Relaxed structures: Co3O4

In Co3O4, every Co atom was replaced by Fe, Ni or Ir. Each began in the structure of Co3O4, and the atoms and the lattice relaxed within its symmetry.

Fe3O4 (F-43m), spin-polarized, unstable to distortion according to a learned potential, relaxed in PBE (VASP):
{"group": "F-43m", "cell": {"a": 8.464}, "sites": [["Fe", "4b", 0, 0, 0.5], ["Fe", "4d", 0.25, 0.25, 0.75], ["Fe", "16e", 0.1248, 0.1248, 0.1248], ["O", "16e", 0.1203, 0.1203, 0.8797], ["O", "16e", 0.1311, 0.1311, 0.3689]]}

Ni3O4 (Fd-3m), spin-polarized, relaxed in PBE (VASP):
{"group": "Fd-3m", "origin": 2, "cell": {"a": 8.136}, "sites": [["Ni", "8b", 0.125, 0.125, 0.625], ["Ni", "16c", 0, 0, 0], ["O", "32e", 0.0105, 0.0105, 0.2395]]}

Ir3O4 (Fd-3m), spin-polarized, unstable to distortion according to a learned potential, relaxed in PBE (VASP):
{"group": "Fd-3m", "origin": 2, "cell": {"a": 8.858}, "sites": [["Ir", "8a", 0.125, 0.125, 0.125], ["Ir", "16d", 0, 0, 0.5], ["O", "32e", 0.0166, 0.0166, 0.7334]]}

Ir3O4 (Fd-3m), held on the lattice of Co3O4, relaxed in PBE (VASP):
{"group": "Fd-3m", "origin": 2, "cell": {"a": 8.094}, "sites": [["Ir", "8b", 0.125, 0.125, 0.625], ["Ir", "16c", 0, 0, 0], ["O", "32e", 0.0114, 0.0114, 0.2386]]}
